Computed properties of Ba2Zn2Se3S (Pm)

This crystal was built from BaZnSe2 (P42/m) by replacing 25% of the Se by S in an ordered pattern.

VASP relaxed the cell in PBEsol, with PBE PAW potentials (S, Zn, Se, Ba_sv_GW), a 520 eV cutoff, Gaussian smearing of 0.02 eV. That geometry also served for the hybrid DSH (VASP). A copy was also relaxed with the hybrid HSE06 (VASP) and the machine-learned potential MACE-MPA-0.

Computing times, on virtual CPUs of a shared Intel Xeon server
Method | k-points | One run
PBEsol (VASP) | 4×4×5 | 4.4 min on 1 CPU
DSH (VASP) | 2×2×3 | 8.3 min on 2 CPUs
HSE06 (VASP) | 3×3×3 | 5.7 min on 16 CPUs
MACE-MPA-0 | n/a | under 1 s on 1 CPU
One run is the wall time to compute the 8-atom cell from scratch, at fixed geometry with those k-points, plus any analysis of its bands, orbitals and charges, which differs between methods. One run of DSH (VASP) leaves out the run for its permittivity. Semilocal runs correct the energies, forces and stresses of HSE06 (VASP) for a coarse k-mesh, and a single run's time leaves them out.

The formation energy's elemental references include the S8 molecule. DSH is the doubly screened hybrid on PBE, with full exact exchange at short range, a share 1/ε∞ at long range, and a range that follows from the valence electrons' density. By the cell's electronic permittivity in PBEsol, 1/ε∞ is 21.1%. The HSE06 k-mesh is coarse, which can put its gap about 0.05 eV off.

{"space_group": "Pm (No. 6)", "abc_angstrom": [7.073, 5.248, 7.136], "angles": [90, 92.61, 90], "sites": [["Zn", "2c", 0.9987, 0.2492, 0.9978], ["S", "1a", 0.7558, 0, 0.1214], ["Se", "1a", 0.2606, 0, 0.8676], ["Se", "1b", 0.1398, 0.5, 0.2647], ["Se", "1b", 0.8475, 0.5, 0.7356], ["Ba", "1a", 0.9894, 0, 0.4966], ["Ba", "1b", 0.5095, 0.5, 0.0186]]}

At 0 K, MACE-MPA-0 finds a vibration that is very soft or unstable.

Property | Method and value
Band gap (eV) | PBEsol gives 2.01, HSE06 gives 2.98, DSH gives 3.73
Formation energy (eV/atom) | PBEsol gives −1.297, HSE06 gives −1.492, MACE-MPA-0 gives −1.305
Volume per atom (Å³) | PBEsol gives 33.08, HSE06 gives 34.65, MACE-MPA-0 gives 35.91
Bulk modulus (GPa) | PBEsol gives 27, MACE-MPA-0 gives 21
Shear modulus (GPa) | PBEsol gives 13, MACE-MPA-0 gives 11
Debye temperature from elasticity (K) | PBEsol gives 184, MACE-MPA-0 gives 166

In PBEsol the gap is indirect; the valence edge is mainly Se p.